Computed properties of Ag4Hf2S4TeSe (Cm)

This crystal was built from Cu2HfS2Se (C2/m) by replacing Cu by Ag, then replacing 50% of the Se by Te in an ordered pattern.

How was it computed?
HSE06: hybrid DFT (VASP), gave the structure
r2SCAN: meta-GGA DFT (VASP), relaxed for itself
PET-OMAD-S: machine-learned potential, relaxed for itself

Computing times, on virtual CPUs of a shared Intel Xeon server
Method | k-points | One run
HSE06 (VASP) | 3×2×3 | 7.8 min on 16 CPUs
r2SCAN (VASP) | 6×4×6 | 2.7 min on 6 CPUs
PET-OMAD-S | n/a | under 1 s on 1 CPU
One run is the wall time to compute the 12-atom cell from scratch, at fixed geometry with those k-points, plus any analysis of its bands, orbitals and charges, which differs between methods. Semilocal runs correct the energies, forces and stresses of HSE06 (VASP) for a coarse k-mesh, and a single run's time leaves them out.

Spin-orbit coupling is left out of the properties listed below, though the crystal holds Te. The formation energy's elemental references include the S8 molecule. The HSE06 k-mesh is coarse, which can put its gap about 0.1 eV off.

Where are the atoms?
The crystal is monoclinic (Cm). Its primitive cell in extended XYZ format, in Å:
12
Lattice="3.9069 0 0 0 7.5599 -0.1059 -1.9534 -0.2322 9.9121" pbc="T T T"
S 0 6.615 1.96
S 1.953 0.596 7.895
S 0 4.826 8.206
S 1.953 2.419 1.601
Ag 0 1.344 0.45
Ag 1.953 5.916 9.376
Ag 0 3.916 5.895
Ag 1.953 3.665 3.773
Te 0 1.436 4.838
Se 1.953 5.994 5.046
Hf 0 6.834 6.914
Hf 1.953 0.406 2.882

What does the calculation predict?
Method | Band gap (eV) | Formation energy (eV/atom) | Volume per atom (Å³) | Bulk modulus (GPa)
HSE06 | 1.79 | −0.820 | 24.39 | n/a
r2SCAN | 1.28 | −0.818 | 24.10 | n/a
PET-OMAD-S | n/a | −0.686 | 23.26 | 37

In HSE06 the gap is indirect. VdW-DF2 in the program VASP has no result, as its relaxation didn't settle in 14 steps. GAM in the program VASP has no result, as its relaxation didn't settle in 14 steps.

What is known of its stability?
At 0 K, PET-OMAD-S finds no imaginary vibration in a supercell of 24 atoms. Its HSE06 energy of mixing from Ag2HfS2Se and Ag2HfS2Te in the C2/m structure is +10 meV/atom.